Relaxed structures: V3Rh3Co2

Hydrostatic pressure was applied to V3Rh3Co2. The atoms and the lattice relaxed at each pressure.

V3Rh3Co2 (Immm), at 4 GPa, spin-polarized, relaxed in PBEsol (VASP):
{"group": "Immm", "cell": {"a": 3.544, "b": 3.683, "c": 14.926}, "sites": [["Co", "4i", 0, 0, 0.2511], ["Rh", "2c", 0, 0, 0.5], ["Rh", "4j", 0, 0.5, 0.3709], ["V", "2a", 0, 0, 0], ["V", "4j", 0, 0.5, 0.1391]]}

V3Rh3Co2 (Immm), at 8 GPa, spin-polarized, relaxed in PBEsol (VASP):
{"group": "Immm", "cell": {"a": 3.532, "b": 3.662, "c": 14.849}, "sites": [["Co", "4i", 0, 0, 0.251], ["Rh", "2c", 0, 0, 0.5], ["Rh", "4j", 0, 0.5, 0.3707], ["V", "2a", 0, 0, 0], ["V", "4j", 0, 0.5, 0.1387]]}

V3Rh3Co2 (Immm), at 12 GPa, spin-polarized, relaxed in PBEsol (VASP):
{"group": "Immm", "cell": {"a": 3.521, "b": 3.643, "c": 14.778}, "sites": [["Co", "4i", 0, 0, 0.2509], ["Rh", "2c", 0, 0, 0.5], ["Rh", "4j", 0, 0.5, 0.3705], ["V", "2a", 0, 0, 0], ["V", "4j", 0, 0.5, 0.1383]]}
